Crystal record: Mn4Fe4Co (I4/mmm)

This crystal was derived from Fe8Co (I4/mmm) by replacing 50% of the Fe by Mn in an ordered pattern.

The geometry is from PBEsol (VASP, 500 eV cutoff) under symmetry constraints. Single-point runs followed with r2SCAN (VASP) and MS0 (VASP). Values from the machine-learned potential PET-OMat-S follow a separate relaxation.

Computing times, on virtual CPUs of a shared Intel Xeon server
Method | k-points | One run
PBEsol (VASP) | 11×11×11 | not given
r2SCAN (VASP) | 11×11×11 | not given
MS0 (VASP) | 11×11×11 | not given
PET-OMat-S | n/a | 1 s on 1 CPU
PBEsol+DMFT (w2dynamics) | 14×14×14 | 17 min on 16 CPUs
One run is the wall time to compute the 9-atom cell from scratch, at fixed geometry with those k-points, plus any analysis of its bands, orbitals and charges, which differs between methods. DMFT's k-points and times are for primitive cells, which can have fewer atoms, and one run covers its bands and all the iterations of its loop.

The formation energy's elemental references include antiferromagnetic fcc Mn. MS0 is the first meta-GGA “made simple”. The density of states is a broadened average over interpolated bands, and can be 20% or more from the value at the Fermi level itself. The spins were started parallel, and another order may lie lower.

Property | Method and value
Formation energy (eV/atom) | PBEsol gives 0.069, PET-OMat-S gives 0.061
Spin moment per atom (μB) | PBEsol gives 1.56, r2SCAN gives 1.87, MS0 gives 1.59
Volume per atom (Å³) | PBEsol gives 10.68, PET-OMat-S gives 11.25
Bulk modulus (GPa) | PET-OMat-S gives 171
Density of states within 0.4 eV of E_F (states/eV per atom) | PBEsol gives 1.24, r2SCAN gives 0.86, MS0 gives 0.61

It has no band gap in PBEsol, and the states at the Fermi level are mainly Mn d and Fe d. Dynamical mean-field theory (PBEsol+DMFT in w2dynamics; U = 7.3 eV and J = 0.88 eV on Co d; U = 6.6 eV and J = 0.82 eV on Fe d; U = 6 eV and J = 0.76 eV on Mn d) describes the paramagnet at 600 K. Such results depend on U and J. The paramagnet is a bad metal, in which d electrons of Fe scatter too strongly to form quasiparticles, so it has no mass enhancement. It has unscreened d moments of up to 1.6 μB.

At 0 K, PET-OMat-S finds no imaginary vibration in a supercell of 18 atoms. In PBEsol it is unstable against its elements.

data_Mn4Fe4Co
_symmetry_space_group_name_H-M 'I4/mmm'
_symmetry_Int_Tables_number 139
_cell_length_a 8.333
_cell_length_b 8.333
_cell_length_c 2.77
_cell_angle_alpha 90
_cell_angle_beta 90
_cell_angle_gamma 90
loop_
_atom_site_label
_atom_site_fract_x
_atom_site_fract_y
_atom_site_fract_z
Mn1 0.3315 0.3315 0
Fe1 0 0.3319 0
Co1 0 0 0